Relaxed structures: Pt3Au2

Films of Pt3Au2 were cut with (0001) or (10-11) faces. Each has the bulk's composition, and bare surfaces. Indices refer to the conventional cell of the ordered crystal (R-3m). On the cubic axes of the simpler crystal in which Pt and Au aren't told apart, (0001) is of the type {111} and (10-11) is of the type {733}. The in-plane lattice was held at the bulk's, and all atoms relaxed.

Pt3Au2 (R-3m), relaxed in PBEsol (VASP):
{"group": "R-3m", "cell": {"a": 2.796, "c": 34.886}, "sites": [["Au", "6c", 0, 0, 0.4005], ["Pt", "3a", 0, 0, 0], ["Pt", "6c", 0, 0, 0.1991]]}

The (0001) surface of Pt3Au2 (R-3m), 11.6 Å film, relaxed in r2SCAN (VASP):
5
Lattice="2.8149 0 0 -1.4075 2.4378 0 0 0 22.3667" pbc="T T F"
Pt 0 0 6.435
Au 1.407 0.813 8.806
Pt 0 1.625 11.183
Au 0 0 13.561
Pt 1.407 0.813 15.932

The (0001) surface of Pt3Au2 (R-3m), 11.6 Å film, relaxed in PBEsol (VASP):
5
Lattice="2.7957 0 0 -1.3978 2.4211 0 0 0 22.3667" pbc="T T F"
Pt 0 0 6.497
Au 1.398 0.807 8.838
Pt 0 1.614 11.183
Au 0 0 13.528
Pt 1.398 0.807 15.869

The (10-11) surface of Pt3Au2 (R-3m), 9.7 Å film, relaxed in r2SCAN (VASP):
20
Lattice="11.8751 0.0064 0 -0.3351 2.7949 0 0 0 22.1806" pbc="T T F"
Au 2.145 0.257 6.796
Pt 6.499 2.197 7.14
Pt 11.624 1.394 7.646
Au 9.117 2.511 7.679
Pt 4.621 0.554 8.029
Au 2.387 1.704 9.254
Pt 7.147 0.857 9.364
Pt 0.28 0.034 9.959
Au 9.669 1.159 10.377
Pt 4.844 1.998 10.524
Pt 7.37 2.301 11.657
Au 2.88 0.345 11.804
Pt 0.394 1.465 12.222
Pt 5.402 0.648 12.816
Au 9.827 2.596 12.926
Pt 7.928 0.951 14.152
Pt 0.925 0.111 14.535
Au 3.098 1.789 14.502
Pt 5.715 2.103 15.041
Au 10.404 1.248 15.385

The (10-11) surface of Pt3Au2 (R-3m), 9.7 Å film, relaxed in PBEsol (VASP):
20
Lattice="11.7399 -0.0001 0 -0.3328 2.7758 0 0 0 22.1806" pbc="T T F"
Au 2.201 0.264 6.702
Pt 6.541 2.192 7.178
Pt -0.15 1.39 7.626
Au 9.114 2.501 7.928
Pt 4.642 0.557 7.992
Au 2.378 1.693 9.133
Pt 7.136 0.856 9.41
Pt 0.301 0.036 9.945
Au 9.602 1.151 10.55
Pt 4.807 1.984 10.455
Au 2.803 0.336 11.631
Pt 7.266 2.279 11.726
Pt 0.364 1.452 12.236
Pt 5.269 0.632 12.771
Au 9.694 2.57 13.048
Pt 7.764 0.931 14.189
Au 2.959 1.763 14.253
Pt 0.816 0.098 14.554
Pt 5.532 2.071 15.002
Au 10.205 1.224 15.478
